Relaxed structures: Nb6MoSn

One point defect at a time was put into Nb6MoSn: Nb vacancy; Nb-on-Mo antisite. The perfect cell has 32 atoms. Its lattice was held, and the atoms relaxed.

Nb6MoSn (Pm-3), relaxed in r2SCAN:
{"group": "Pm-3", "cell": {"a": 5.252}, "sites": [["Mo", "1a", 0, 0, 0], ["Nb", "6g", 0, 0.2404, 0.5], ["Sn", "1b", 0.5, 0.5, 0.5]]}

Nb6MoSn (Pm-3), relaxed in PBEsol:
{"group": "Pm-3", "cell": {"a": 5.208}, "sites": [["Mo", "1a", 0, 0, 0], ["Nb", "6g", 0, 0.2408, 0.5], ["Sn", "1b", 0.5, 0.5, 0.5]]}

Nb6MoSn (Pm-3), relaxed in r2SCAN+D3(BJ):
{"group": "Pm-3", "cell": {"a": 5.224}, "sites": [["Mo", "1a", 0, 0, 0], ["Nb", "6g", 0, 0.2405, 0.5], ["Sn", "1b", 0.5, 0.5, 0.5]]}

A neutral Nb vacancy in Nb6MoSn (Pm-3), 32-atom cell, relaxed in r2SCAN:
{"group": "Imm2", "cell": {"a": 10.504, "b": 10.504, "c": 10.504}, "sites": [["Mo", "4c", 0.2459, 0.5, 0.7509], ["Mo", "4c", 0.2472, 0.5, 0.251], ["Nb", "2a", 0, 0, 0.1262], ["Nb", "2a", 0, 0, 0.3685], ["Nb", "2a", 0, 0, 0.6315], ["Nb", "2a", 0, 0, 0.8726], ["Nb", "2b", 0, 0.5, 0.115], ["Nb", "2b", 0, 0.5, 0.3691], ["Nb", "2b", 0, 0.5, 0.6449], ["Nb", "8e", 0.1286, 0.2511, 0.2488], ["Nb", "8e", 0.1309, 0.2466, 0.7492], ["Nb", "8e", 0.2467, 0.121, 0.5006], ["Nb", "8e", 0.2495, 0.3798, 0.5018], ["Sn", "4d", 0, 0.2524, 0.501], ["Sn", "4d", 0, 0.2524, 0.9971]]}

A neutral Nb vacancy in Nb6MoSn (Pm-3), 32-atom cell, relaxed in PBEsol:
{"group": "Imm2", "cell": {"a": 10.416, "b": 10.416, "c": 10.416}, "sites": [["Mo", "4c", 0.2459, 0, 0.7512], ["Mo", "4c", 0.2475, 0, 0.251], ["Nb", "2a", 0, 0, 0.1167], ["Nb", "2a", 0, 0, 0.3697], ["Nb", "2a", 0, 0, 0.6447], ["Nb", "2b", 0, 0.5, 0.126], ["Nb", "2b", 0, 0.5, 0.3685], ["Nb", "2b", 0, 0.5, 0.6311], ["Nb", "2b", 0, 0.5, 0.8725], ["Nb", "8e", 0.1284, 0.2491, 0.2487], ["Nb", "8e", 0.1307, 0.2532, 0.7492], ["Nb", "8e", 0.2469, 0.3788, 0.5006], ["Nb", "8e", 0.2496, 0.1204, 0.5017], ["Sn", "4d", 0, 0.2467, 0.9967], ["Sn", "4d", 0, 0.2478, 0.5008]]}

A neutral Nb vacancy in Nb6MoSn (Pm-3), 32-atom cell, relaxed in r2SCAN+D3(BJ):
{"group": "Imm2", "cell": {"a": 10.447, "b": 10.447, "c": 10.447}, "sites": [["Mo", "4c", 0.2454, 0.5, 0.7512], ["Mo", "4c", 0.247, 0.5, 0.251], ["Nb", "2a", 0, 0, 0.126], ["Nb", "2a", 0, 0, 0.3686], ["Nb", "2a", 0, 0, 0.6315], ["Nb", "2a", 0, 0, 0.8725], ["Nb", "2b", 0, 0.5, 0.1137], ["Nb", "2b", 0, 0.5, 0.3692], ["Nb", "2b", 0, 0.5, 0.646], ["Nb", "8e", 0.1285, 0.2512, 0.2488], ["Nb", "8e", 0.1309, 0.247, 0.7494], ["Nb", "8e", 0.2469, 0.121, 0.5004], ["Nb", "8e", 0.2495, 0.3798, 0.5018], ["Sn", "4d", 0, 0.2525, 0.5011], ["Sn", "4d", 0, 0.2526, 0.9969]]}

A neutral Nb-on-Mo antisite in Nb6MoSn (Pm-3), 32-atom cell, relaxed in r2SCAN:
{"group": "Im-3", "cell": {"a": 10.504}, "sites": [["Mo", "6b", 0, 0, 0.5], ["Nb", "2a", 0, 0, 0], ["Nb", "24g", 0, 0.1208, 0.2523], ["Nb", "24g", 0, 0.38, 0.2507], ["Sn", "8c", 0.25, 0.25, 0.25]]}

A neutral Nb-on-Mo antisite in Nb6MoSn (Pm-3), 32-atom cell, relaxed in PBEsol:
{"group": "Im-3", "cell": {"a": 10.416}, "sites": [["Mo", "6b", 0, 0, 0.5], ["Nb", "2a", 0, 0, 0], ["Nb", "24g", 0, 0.1209, 0.2523], ["Nb", "24g", 0, 0.3798, 0.2506], ["Sn", "8c", 0.25, 0.25, 0.25]]}

A neutral Nb-on-Mo antisite in Nb6MoSn (Pm-3), 32-atom cell, relaxed in r2SCAN+D3(BJ):
{"group": "Im-3", "cell": {"a": 10.447}, "sites": [["Mo", "6b", 0, 0, 0.5], ["Nb", "2a", 0, 0, 0], ["Nb", "24g", 0, 0.1208, 0.2522], ["Nb", "24g", 0, 0.3799, 0.2507], ["Sn", "8c", 0.25, 0.25, 0.25]]}
